Relaxed structures: Mo2CrS2Se4

Biaxial strain was applied to Mo2CrS2Se4 in the (0001) plane. Positive strain is tensile. Indices refer to the conventional cell of the ordered crystal (P3m1). The atoms and the rest of the lattice relaxed, so that the only stress is the imposed one.

Mo2CrS2Se4 (P3m1), not the ground state, relaxed in LDA+U (VASP) (doubtful):
{"group": "P3m1", "cell": {"a": 3.173, "c": 19.291}, "sites": [["Cr", "1a", 0, 0, 0.9957], ["Mo", "1a", 0, 0, 0.3484], ["Mo", "1b", "1/3", "2/3", 0.6826], ["S", "1b", "1/3", "2/3", 0.0688], ["S", "1b", "1/3", "2/3", 0.9227], ["Se", "1a", 0, 0, 0.595], ["Se", "1a", 0, 0, 0.7702], ["Se", "1b", "1/3", "2/3", 0.2608], ["Se", "1b", "1/3", "2/3", 0.436]]}

Mo2CrS2Se4 (P3m1), -1% biaxial strain in the (0001) plane, not the ground state, relaxed in r2SCAN+rVV10 (our DFT code) (doubtful):
{"group": "P3m1", "cell": {"a": 3.192, "c": 19.836}, "sites": [["Cr", "1a", 0, 0, 0.9991], ["Mo", "1a", 0, 0, 0.3459], ["Mo", "1b", "1/3", "2/3", 0.6817], ["S", "1b", "1/3", "2/3", 0.0706], ["S", "1b", "1/3", "2/3", 0.9276], ["Se", "1a", 0, 0, 0.5961], ["Se", "1a", 0, 0, 0.7673], ["Se", "1b", "1/3", "2/3", 0.2603], ["Se", "1b", "1/3", "2/3", 0.4316]]}

Mo2CrS2Se4 (P3m1), -1% biaxial strain in the (0001) plane, not the ground state, relaxed in rVV10 (our DFT code) (doubtful):
{"group": "P3m1", "cell": {"a": 3.24, "c": 19.781}, "sites": [["Cr", "1a", 0, 0, 0.0004], ["Mo", "1a", 0, 0, 0.3442], ["Mo", "1b", "1/3", "2/3", 0.6822], ["S", "1b", "1/3", "2/3", 0.0732], ["S", "1b", "1/3", "2/3", 0.9277], ["Se", "1a", 0, 0, 0.5947], ["Se", "1a", 0, 0, 0.7696], ["Se", "1b", "1/3", "2/3", 0.2567], ["Se", "1b", "1/3", "2/3", 0.4316]]}

Mo2CrS2Se4 (P3m1), -1% biaxial strain in the (0001) plane, not the ground state, relaxed in LDA+U (VASP) (doubtful):
{"group": "P3m1", "cell": {"a": 3.142, "c": 19.408}, "sites": [["Cr", "1a", 0, 0, 0.9962], ["Mo", "1a", 0, 0, 0.3482], ["Mo", "1b", "1/3", "2/3", 0.6824], ["S", "1b", "1/3", "2/3", 0.0693], ["S", "1b", "1/3", "2/3", 0.9231], ["Se", "1a", 0, 0, 0.5946], ["Se", "1a", 0, 0, 0.7701], ["Se", "1b", "1/3", "2/3", 0.2605], ["Se", "1b", "1/3", "2/3", 0.436]]}

Mo2CrS2Se4 (P3m1), -1% biaxial strain in the (0001) plane, not the ground state, relaxed in LDA (SIESTA) (doubtful):
{"group": "P3m1", "cell": {"a": 3.15, "c": 19.138}, "sites": [["Cr", "1a", 0, 0, 0.9967], ["Mo", "1a", 0, 0, 0.3462], ["Mo", "1b", "1/3", "2/3", 0.6838], ["S", "1b", "1/3", "2/3", 0.0708], ["S", "1b", "1/3", "2/3", 0.9227], ["Se", "1a", 0, 0, 0.5935], ["Se", "1a", 0, 0, 0.774], ["Se", "1b", "1/3", "2/3", 0.256], ["Se", "1b", "1/3", "2/3", 0.4365]]}

Mo2CrS2Se4 (P3m1), -2% biaxial strain in the (0001) plane, not the ground state, relaxed in r2SCAN+rVV10 (our DFT code) (doubtful):
{"group": "P3m1", "cell": {"a": 3.16, "c": 19.921}, "sites": [["Cr", "1a", 0, 0, 0.9993], ["Mo", "1a", 0, 0, 0.3457], ["Mo", "1b", "1/3", "2/3", 0.6818], ["S", "1b", "1/3", "2/3", 0.0708], ["S", "1b", "1/3", "2/3", 0.9277], ["Se", "1a", 0, 0, 0.5959], ["Se", "1a", 0, 0, 0.7676], ["Se", "1b", "1/3", "2/3", 0.2599], ["Se", "1b", "1/3", "2/3", 0.4316]]}

Mo2CrS2Se4 (P3m1), -2% biaxial strain in the (0001) plane, not the ground state, relaxed in rVV10 (our DFT code) (doubtful):
{"group": "P3m1", "cell": {"a": 3.207, "c": 19.885}, "sites": [["Cr", "1a", 0, 0, 0.0007], ["Mo", "1a", 0, 0, 0.344], ["Mo", "1b", "1/3", "2/3", 0.6821], ["S", "1b", "1/3", "2/3", 0.0734], ["S", "1b", "1/3", "2/3", 0.9279], ["Se", "1a", 0, 0, 0.5945], ["Se", "1a", 0, 0, 0.7697], ["Se", "1b", "1/3", "2/3", 0.2564], ["Se", "1b", "1/3", "2/3", 0.4316]]}

Mo2CrS2Se4 (P3m1), -2% biaxial strain in the (0001) plane, not the ground state, relaxed in LDA+U (VASP) (doubtful):
{"group": "P3m1", "cell": {"a": 3.11, "c": 19.518}, "sites": [["Cr", "1a", 0, 0, 0.9965], ["Mo", "1a", 0, 0, 0.348], ["Mo", "1b", "1/3", "2/3", 0.6822], ["S", "1b", "1/3", "2/3", 0.0696], ["S", "1b", "1/3", "2/3", 0.9233], ["Se", "1a", 0, 0, 0.5943], ["Se", "1a", 0, 0, 0.7702], ["Se", "1b", "1/3", "2/3", 0.2601], ["Se", "1b", "1/3", "2/3", 0.4359]]}

Mo2CrS2Se4 (P3m1), -2% biaxial strain in the (0001) plane, not the ground state, relaxed in LDA (SIESTA) (doubtful):
{"group": "P3m1", "cell": {"a": 3.119, "c": 19.262}, "sites": [["Cr", "1a", 0, 0, 0.9972], ["Mo", "1a", 0, 0, 0.3463], ["Mo", "1b", "1/3", "2/3", 0.6832], ["S", "1b", "1/3", "2/3", 0.0714], ["S", "1b", "1/3", "2/3", 0.923], ["Se", "1a", 0, 0, 0.5928], ["Se", "1a", 0, 0, 0.7735], ["Se", "1b", "1/3", "2/3", 0.2561], ["Se", "1b", "1/3", "2/3", 0.4367]]}

Mo2CrS2Se4 (P3m1), -3% biaxial strain in the (0001) plane, not the ground state, relaxed in r2SCAN+rVV10 (our DFT code) (doubtful):
{"group": "P3m1", "cell": {"a": 3.128, "c": 20.007}, "sites": [["Cr", "1a", 0, 0, 0.9995], ["Mo", "1a", 0, 0, 0.3455], ["Mo", "1b", "1/3", "2/3", 0.6818], ["S", "1b", "1/3", "2/3", 0.0711], ["S", "1b", "1/3", "2/3", 0.9278], ["Se", "1a", 0, 0, 0.5957], ["Se", "1a", 0, 0, 0.7679], ["Se", "1b", "1/3", "2/3", 0.2594], ["Se", "1b", "1/3", "2/3", 0.4316]]}

Mo2CrS2Se4 (P3m1), -3% biaxial strain in the (0001) plane, not the ground state, relaxed in rVV10 (our DFT code) (doubtful):
{"group": "P3m1", "cell": {"a": 3.175, "c": 19.981}, "sites": [["Cr", "1a", 0, 0, 0.0009], ["Mo", "1a", 0, 0, 0.3438], ["Mo", "1b", "1/3", "2/3", 0.6822], ["S", "1b", "1/3", "2/3", 0.0736], ["S", "1b", "1/3", "2/3", 0.9281], ["Se", "1a", 0, 0, 0.5943], ["Se", "1a", 0, 0, 0.77], ["Se", "1b", "1/3", "2/3", 0.2559], ["Se", "1b", "1/3", "2/3", 0.4316]]}

Mo2CrS2Se4 (P3m1), -3% biaxial strain in the (0001) plane, not the ground state, relaxed in LDA+U (VASP) (doubtful):
{"group": "P3m1", "cell": {"a": 3.078, "c": 19.617}, "sites": [["Cr", "1a", 0, 0, 0.9967], ["Mo", "1a", 0, 0, 0.3478], ["Mo", "1b", "1/3", "2/3", 0.6823], ["S", "1b", "1/3", "2/3", 0.0698], ["S", "1b", "1/3", "2/3", 0.9235], ["Se", "1a", 0, 0, 0.5941], ["Se", "1a", 0, 0, 0.7705], ["Se", "1b", "1/3", "2/3", 0.2597], ["Se", "1b", "1/3", "2/3", 0.436]]}

Mo2CrS2Se4 (P3m1), -3% biaxial strain in the (0001) plane, not the ground state, relaxed in LDA (SIESTA) (doubtful):
{"group": "P3m1", "cell": {"a": 3.087, "c": 19.35}, "sites": [["Cr", "1a", 0, 0, 0.9973], ["Mo", "1a", 0, 0, 0.3461], ["Mo", "1b", "1/3", "2/3", 0.6833], ["S", "1b", "1/3", "2/3", 0.0715], ["S", "1b", "1/3", "2/3", 0.9231], ["Se", "1a", 0, 0, 0.5927], ["Se", "1a", 0, 0, 0.7739], ["Se", "1b", "1/3", "2/3", 0.2556], ["Se", "1b", "1/3", "2/3", 0.4368]]}

Mo2CrS2Se4 (P3m1), -3% biaxial strain in the (0001) plane, other dimensions held, not the ground state, relaxed in r2SCAN+rVV10 (our DFT code) (doubtful):
{"group": "P3m1", "cell": {"a": 3.128, "c": 19.718}, "sites": [["Cr", "1a", 0, 0, 0.9998], ["Mo", "1a", 0, 0, 0.345], ["Mo", "1b", "1/3", "2/3", 0.6819], ["S", "1b", "1/3", "2/3", 0.0724], ["S", "1b", "1/3", "2/3", 0.9272], ["Se", "1a", 0, 0, 0.5946], ["Se", "1a", 0, 0, 0.7692], ["Se", "1b", "1/3", "2/3", 0.2578], ["Se", "1b", "1/3", "2/3", 0.4324]]}

Mo2CrS2Se4 (P3m1), -3% biaxial strain in the (0001) plane, other dimensions held, not the ground state, relaxed in rVV10 (our DFT code) (doubtful):
{"group": "P3m1", "cell": {"a": 3.175, "c": 19.666}, "sites": [["Cr", "1a", 0, 0, 0.001], ["Mo", "1a", 0, 0, 0.3435], ["Mo", "1b", "1/3", "2/3", 0.6823], ["S", "1b", "1/3", "2/3", 0.0748], ["S", "1b", "1/3", "2/3", 0.9272], ["Se", "1a", 0, 0, 0.5932], ["Se", "1a", 0, 0, 0.7713], ["Se", "1b", "1/3", "2/3", 0.2544], ["Se", "1b", "1/3", "2/3", 0.4326]]}

Mo2CrS2Se4 (P3m1), -3% biaxial strain in the (0001) plane, other dimensions held, not the ground state, relaxed in LDA+U (VASP) (doubtful):
{"group": "P3m1", "cell": {"a": 3.078, "c": 19.293}, "sites": [["Cr", "1a", 0, 0, 0.9976], ["Mo", "1a", 0, 0, 0.3468], ["Mo", "1b", "1/3", "2/3", 0.6824], ["S", "1b", "1/3", "2/3", 0.0718], ["S", "1b", "1/3", "2/3", 0.9232], ["Se", "1a", 0, 0, 0.5928], ["Se", "1a", 0, 0, 0.7719], ["Se", "1b", "1/3", "2/3", 0.2574], ["Se", "1b", "1/3", "2/3", 0.4364]]}

Mo2CrS2Se4 (P3m1), -3% biaxial strain in the (0001) plane, other dimensions held, not the ground state, relaxed in LDA (SIESTA) (doubtful):
{"group": "P3m1", "cell": {"a": 3.087, "c": 19.053}, "sites": [["Cr", "1a", 0, 0, 0.9979], ["Mo", "1a", 0, 0, 0.3456], ["Mo", "1b", "1/3", "2/3", 0.6832], ["S", "1b", "1/3", "2/3", 0.0732], ["S", "1b", "1/3", "2/3", 0.9226], ["Se", "1a", 0, 0, 0.5914], ["Se", "1a", 0, 0, 0.7751], ["Se", "1b", "1/3", "2/3", 0.2538], ["Se", "1b", "1/3", "2/3", 0.4375]]}
